Relaxed structures: Cu2InGaO4

Hydrostatic pressure was applied to Cu2InGaO4. The atoms and the lattice relaxed at each pressure.

Cu2InGaO4 (P-3m1), at 3 GPa, relaxed in PBEsol (VASP):
{"group": "P-3m1", "cell": {"a": 3.107, "c": 11.525}, "sites": [["Cu", "2d", "1/3", "2/3", 0.2586], ["Ga", "1b", 0, 0, 0.5], ["In", "1a", 0, 0, 0], ["O", "2d", "1/3", "2/3", 0.1004], ["O", "2d", "1/3", "2/3", 0.4172]]}

Cu2InGaO4 (P-3m1), at 6 GPa, relaxed in PBEsol (VASP):
{"group": "P-3m1", "cell": {"a": 3.079, "c": 11.509}, "sites": [["Cu", "2d", "1/3", "2/3", 0.2588], ["Ga", "1b", 0, 0, 0.5], ["In", "1a", 0, 0, 0], ["O", "2d", "1/3", "2/3", 0.101], ["O", "2d", "1/3", "2/3", 0.417]]}

Cu2InGaO4 (P-3m1), at 9 GPa, relaxed in PBEsol (VASP):
{"group": "P-3m1", "cell": {"a": 3.053, "c": 11.495}, "sites": [["Cu", "2d", "1/3", "2/3", 0.259], ["Ga", "1b", 0, 0, 0.5], ["In", "1a", 0, 0, 0], ["O", "2d", "1/3", "2/3", 0.1016], ["O", "2d", "1/3", "2/3", 0.4168]]}

Cu2InGaO4 (P-3m1), at 12 GPa, relaxed in PBEsol (VASP):
{"group": "P-3m1", "cell": {"a": 3.028, "c": 11.482}, "sites": [["Cu", "2d", "1/3", "2/3", 0.2591], ["Ga", "1b", 0, 0, 0.5], ["In", "1a", 0, 0, 0], ["O", "2d", "1/3", "2/3", 0.1022], ["O", "2d", "1/3", "2/3", 0.4166]]}
